Relaxed structures: Cu2ZnSiSe4

In Cu2ZnSiSe4, every Si atom was replaced by Ge or Sn. Each began in the structure of Cu2ZnSiSe4, and the atoms and the lattice relaxed within its symmetry.

Cu2ZnSiSe4 (Pmn21), relaxed in r2SCAN (VASP):
{"group": "Pmn2_1", "cell": {"a": 7.742, "b": 6.771, "c": 6.452}, "sites": [["Cu", "4b", 0.2472, 0.8262, 0.9981], ["Se", "2a", 0, 0.3185, 0.6511], ["Se", "2a", 0, 0.6499, 0.1255], ["Se", "4b", 0.2398, 0.1628, 0.1276], ["Si", "2a", 0, 0.3307, 0.0081], ["Zn", "2a", 0, 0.6516, 0.5082]]}

Cu2ZnSiSe4 (Pmn21), relaxed in PBEsol (GPAW):
{"group": "Pmn2_1", "cell": {"a": 7.72, "b": 6.728, "c": 6.42}, "sites": [["Cu", "4b", 0.2477, 0.8262, 0.9981], ["Se", "2a", 0, 0.3175, 0.648], ["Se", "2a", 0, 0.6544, 0.1261], ["Se", "4b", 0.2414, 0.1613, 0.1285], ["Si", "2a", 0, 0.3315, 0.0084], ["Zn", "2a", 0, 0.652, 0.5085]]}

Cu2ZnSiSe4 (Pmn21), relaxed in rVV10 (VASP):
{"group": "Pmn2_1", "cell": {"a": 7.89, "b": 6.881, "c": 6.569}, "sites": [["Cu", "4b", 0.2478, 0.8261, 0.9979], ["Se", "2a", 0, 0.3173, 0.6504], ["Se", "2a", 0, 0.652, 0.1254], ["Se", "4b", 0.2399, 0.1624, 0.128], ["Si", "2a", 0, 0.3315, 0.0083], ["Zn", "2a", 0, 0.6512, 0.5085]]}

Cu2ZnSiSe4 (Pmn21), relaxed in LDA (SIESTA):
{"group": "Pmn2_1", "cell": {"a": 7.643, "b": 6.68, "c": 6.382}, "sites": [["Cu", "4b", 0.2479, 0.8235, 0.9961], ["Se", "2a", 0, 0.3189, 0.6474], ["Se", "2a", 0, 0.655, 0.1289], ["Se", "4b", 0.2432, 0.1578, 0.1281], ["Si", "2a", 0, 0.331, 0.0091], ["Zn", "2a", 0, 0.6535, 0.5105]]}

Cu2ZnGeSe4 (Pmn21), relaxed in PBEsol (GPAW):
{"group": "Pmn2_1", "cell": {"a": 7.823, "b": 6.79, "c": 6.472}, "sites": [["Cu", "4b", 0.2488, 0.828, 0.9999], ["Ge", "2a", 0, 0.3349, 0.0074], ["Se", "2a", 0, 0.3197, 0.634], ["Se", "2a", 0, 0.6687, 0.1291], ["Se", "4b", 0.2478, 0.1583, 0.1328], ["Zn", "2a", 0, 0.6565, 0.5084]]}

Cu2ZnGeSe4 (Pmn21), relaxed in rVV10 (VASP):
{"group": "Pmn2_1", "cell": {"a": 8.019, "b": 6.956, "c": 6.639}, "sites": [["Cu", "4b", 0.2491, 0.8286, 0.9999], ["Ge", "2a", 0, 0.3359, 0.0071], ["Se", "2a", 0, 0.3198, 0.6335], ["Se", "2a", 0, 0.6701, 0.1293], ["Se", "4b", 0.2478, 0.1589, 0.1332], ["Zn", "2a", 0, 0.6568, 0.5082]]}

Cu2ZnGeSe4 (Pmn21), relaxed in LDA (SIESTA):
{"group": "Pmn2_1", "cell": {"a": 7.777, "b": 6.746, "c": 6.436}, "sites": [["Cu", "4b", 0.2492, 0.8274, 0.9988], ["Ge", "2a", 0, 0.3367, 0.0081], ["Se", "2a", 0, 0.3198, 0.6311], ["Se", "2a", 0, 0.6739, 0.1318], ["Se", "4b", 0.2499, 0.8437, 0.6329], ["Zn", "2a", 0, 0.6572, 0.5099]]}

Cu2ZnSnSe4 (Pmn21), relaxed in r2SCAN (VASP):
{"group": "Pmn2_1", "cell": {"a": 8.018, "b": 6.96, "c": 6.633}, "sites": [["Cu", "4b", 0.2498, 0.1702, 0.501], ["Se", "2a", 0, 0.327, 0.6159], ["Se", "2a", 0, 0.6857, 0.1353], ["Se", "4b", 0.2422, 0.8462, 0.6387], ["Sn", "2a", 0, 0.3375, 0.0059], ["Zn", "2a", 0, 0.6642, 0.5078]]}

Cu2ZnSnSe4 (Pmn21), relaxed in PBEsol (GPAW):
{"group": "Pmn2_1", "cell": {"a": 7.982, "b": 6.911, "c": 6.59}, "sites": [["Cu", "4b", 0.2498, 0.1699, 0.5015], ["Se", "2a", 0, 0.3253, 0.6133], ["Se", "2a", 0, 0.6897, 0.1352], ["Se", "4b", 0.2408, 0.8472, 0.6396], ["Sn", "2a", 0, 0.3384, 0.0063], ["Zn", "2a", 0, 0.6633, 0.5072]]}

Cu2ZnGeSe4 (Pmn21), held on the lattice of Cu2ZnSiSe4, relaxed in r2SCAN (VASP):
{"group": "Pmn2_1", "cell": {"a": 7.742, "b": 6.77, "c": 6.452}, "sites": [["Cu", "4b", 0.2481, 0.8282, 0.9989], ["Ge", "2a", 0, 0.3342, 0.0074], ["Se", "2a", 0, 0.3206, 0.6374], ["Se", "2a", 0, 0.6643, 0.1296], ["Se", "4b", 0.2468, 0.1587, 0.132], ["Zn", "2a", 0, 0.6558, 0.5081]]}

Cu2ZnGeSe4 (Pmn21), held on the lattice of Cu2ZnSiSe4, relaxed in PBEsol (GPAW):
{"group": "Pmn2_1", "cell": {"a": 7.72, "b": 6.728, "c": 6.42}, "sites": [["Cu", "4b", 0.2484, 0.8276, 0.9986], ["Ge", "2a", 0, 0.3349, 0.0077], ["Se", "2a", 0, 0.3198, 0.6344], ["Se", "2a", 0, 0.6685, 0.1307], ["Se", "4b", 0.2485, 0.1571, 0.1326], ["Zn", "2a", 0, 0.6562, 0.509]]}
